Monoclinic IrCuS3 from first principles

IrCuS3 was built from CoCuO3 (C2/m) by replacing Co by Ir, then replacing O by S.

VASP relaxed the cell in r2SCAN, with PBE PAW potentials (S, Cu, Ir), a 520 eV cutoff, Gaussian smearing of 0.1 eV. A copy was also relaxed with PBEsol (VASP) and the machine-learned potential SevenNet-l3i5.

Computing times, on virtual CPUs of a shared Intel Xeon server
Method | k-points | One run
r2SCAN (VASP) | 8×8×7 | not given
r2SCAN (GPAW) | 8×8×7 | 11 min on 8 CPUs
PBEsol (VASP) | 8×8×7 | not given
HSE06 (VASP) | 5×5×4 | not given
SevenNet-l3i5 | n/a | under 1 s on 1 CPU
PBEsol+DMFT (w2dynamics) | 6×8×8 | not given
One run is the wall time to compute the 10-atom cell from scratch, at fixed geometry with those k-points, plus any analysis of its bands, orbitals and charges, which differs between methods. DMFT's k-points and times are for primitive cells, which can have fewer atoms, and one run covers its bands and all the iterations of its loop.

The cell's proportions changed by 25% as it relaxed. The formation energy's elemental references include the S8 molecule. The density of states is a broadened average over interpolated bands, and can be 20% or more from the value at the Fermi level itself.

The crystal is monoclinic, C2/m (No. 12), with a = 6.073 Å, b = 10.654 Å, c = 5.957 Å, β = 117.1°. Its sites are S 4i (0.747, 0, 0.243), 8j (0.289, 0.1796, 0.245); Ir 4g (0, 0.3338, 0); Cu 4i (0.161, 0, 0.338).

Property | r2SCAN | PBEsol | SevenNet-l3i5
Formation energy (eV/atom) | −0.366 | −0.335 | −0.258
Volume per atom (Å³) | 17.16 | 16.62 | 16.78
Bulk modulus (GPa) | n/a | n/a | 121
Density of states within 0.4 eV of E_F (states/eV per atom) | 0.48 | 0.44 | n/a

It has no band gap in r2SCAN, and the states at the Fermi level are mainly S p, Ir d and Cu d. Dynamical mean-field theory (PBEsol+DMFT in w2dynamics; U = 9.4 eV and J = 0.98 eV on Cu d; a static U of 3 eV on S p) describes the paramagnet at 600 K. Such results depend on U and J, and some true Mott insulators stay metals. The paramagnet is a Fermi liquid. It has a mass enhancement of 1.0 and no large unscreened d moment.

At 0 K, SevenNet-l3i5 finds no imaginary vibration in a supercell of 80 atoms.